Crystal record: InGaAlN2P (C2)

This crystal was built from Ga2AlN2As (Imm2; itself made from GaN by substitution) by replacing As by P, then replacing 50% of the Ga by In in an ordered pattern.

Structure relaxed by r2SCAN in the program VASP. Relaxed separately: PBEsol (VASP) and the machine-learned potential SevenNet-l3i5.

Computing times, on virtual CPUs of a shared Intel Xeon server
Method | k-points | One run
r2SCAN (VASP) | 6×7×7 | 3.3 min on 12 CPUs
PBEsol (VASP) | 6×7×7 | 4.7 min on 2 CPUs
mBEEF (VASP) | 6×7×7 | 5.8 min on 6 CPUs
HSE06 (VASP) | 6×6×6 | 46 min on 16 CPUs
SevenNet-l3i5 | n/a | 1 s on 1 CPU
One run is the wall time to compute the 12-atom cell from scratch, at fixed geometry with those k-points, plus any analysis of its bands, orbitals and charges, which differs between methods. HSE06 (VASP) takes its exact exchange from every second k-point along each axis.

The formation energy's elemental references include orthorhombic P. The density of states is a broadened average over interpolated bands, and can be 20% or more from the value at the Fermi level itself.

The crystal is monoclinic (C2). Its primitive cell in extended XYZ format, in Å:
12
Lattice="-3.4859 3.5568 0 -3.504 -3.5747 0 1.752 1.7873 7.3114" pbc="T T T"
N -3.38 1.883 6.263
N -0.106 1.673 6.263
N -3.467 1.648 1.183
N -3.523 -1.666 1.183
Al -1.743 1.778 2.127
Al -1.752 -1.787 2.08
In 0 0 0.067
In -3.495 -0.009 5.084
Ga -3.495 -0.009 0.054
Ga 0 0 5.167
P -1.862 3.584 3.544
P -1.624 -0.027 3.544

At 0 K, SevenNet-l3i5 finds no imaginary vibration in a supercell of 48 atoms. Its r2SCAN energy of mixing from Ga2AlN2P and In2AlN2P in the Imm2 structure is +5 meV/atom.

Formation energy (eV/atom): r2SCAN gives −0.468, PBEsol gives −0.371, SevenNet-l3i5 gives −0.314
Volume per atom (Å³): r2SCAN gives 15.19, PBEsol gives 15.11, SevenNet-l3i5 gives 15.45
Bulk modulus (GPa): SevenNet-l3i5 gives 104
Density of states within 0.4 eV of E_F (states/eV per atom): r2SCAN gives 0.05, PBEsol gives 0.07

It has no band gap in r2SCAN, and the states at the Fermi level are mainly P p.